Relaxed structures: SrTiO3

One point defect at a time was put into SrTiO3: O vacancy; Ti vacancy; Sr vacancy. The perfect cell has 35 atoms. Its lattice was held, and the atoms relaxed.

A neutral O vacancy in SrTiO3 (Pm-3m), 35-atom cell, relaxed in PBEsol (VASP):
34
Lattice="3.8958 -3.8958 3.8958 0 3.8958 7.7916 -3.8958 -7.7916 0" pbc="T T T"
O -1.999 -7.804 1.739
O 0 -5.844 1.948
O -1.958 -3.903 1.87
O -0.006 -1.892 1.872
Ti -0.012 -3.891 1.978
Ti -0.004 0.023 2.098
O -0.106 -7.74 3.846
Sr 1.871 -5.901 3.9
Sr -1.878 -5.835 3.871
O -0.166 -3.87 3.913
Sr -1.948 -1.948 3.896
Sr 1.888 -1.898 3.911
O -0.013 0.126 3.904
O 0.001 -9.797 5.589
O 1.994 -3.893 5.629
Ti -0.013 -7.803 5.738
Ti 0 -3.896 5.844
O 0.002 -1.932 5.83
O 1.948 0 5.844
O -0.002 -5.86 5.857
Ti 0.013 0.011 5.949
O -1.994 -3.899 6.058
O -0.001 2.006 6.098
O 0.013 -7.917 7.784
Sr -1.888 -5.894 7.776
O 0.166 -3.921 7.774
Sr 1.878 -1.957 7.816
Sr -1.871 -1.891 7.788
O 0.106 -0.051 7.841
Ti 0.004 -7.814 9.59
Ti 0.012 -3.901 9.709
O 0.006 -5.9 9.816
O 1.958 -3.889 9.817
O 1.999 0.012 9.948

A neutral Ti vacancy in SrTiO3 (Pm-3m), 35-atom cell, spin-polarized, relaxed in PBEsol (VASP):
{"group": "R-3", "cell": {"a": 14.577, "c": 6.748}, "sites": [["O", "9d", 0, 0.5, 0.5], ["O", "18f", 0.0254, 0.6204, 0.8322], ["O", "18f", 0.0356, 0.1303, 0.825], ["O", "18f", 0.075, 0.8583, 0.4909], ["Sr", "3b", 0, 0, 0.5], ["Sr", "18f", 0.0467, 0.228, 0.1576], ["Ti", "18f", 0.0444, 0.2369, 0.6647]]}

A neutral Sr vacancy in SrTiO3 (Pm-3m), 35-atom cell, spin-polarized, relaxed in PBEsol (VASP):
{"group": "R-3", "cell": {"a": 14.577, "c": 6.748}, "sites": [["O", "9e", 0, 0.5, 0], ["O", "18f", 0.0245, 0.6207, 0.3298], ["O", "18f", 0.0245, 0.1219, 0.3411], ["O", "18f", 0.0745, 0.853, 0.9985], ["Sr", "18f", 0.0462, 0.2364, 0.6695], ["Ti", "3b", 0, 0, 0.5], ["Ti", "18f", 0.0463, 0.2345, 0.1664]]}
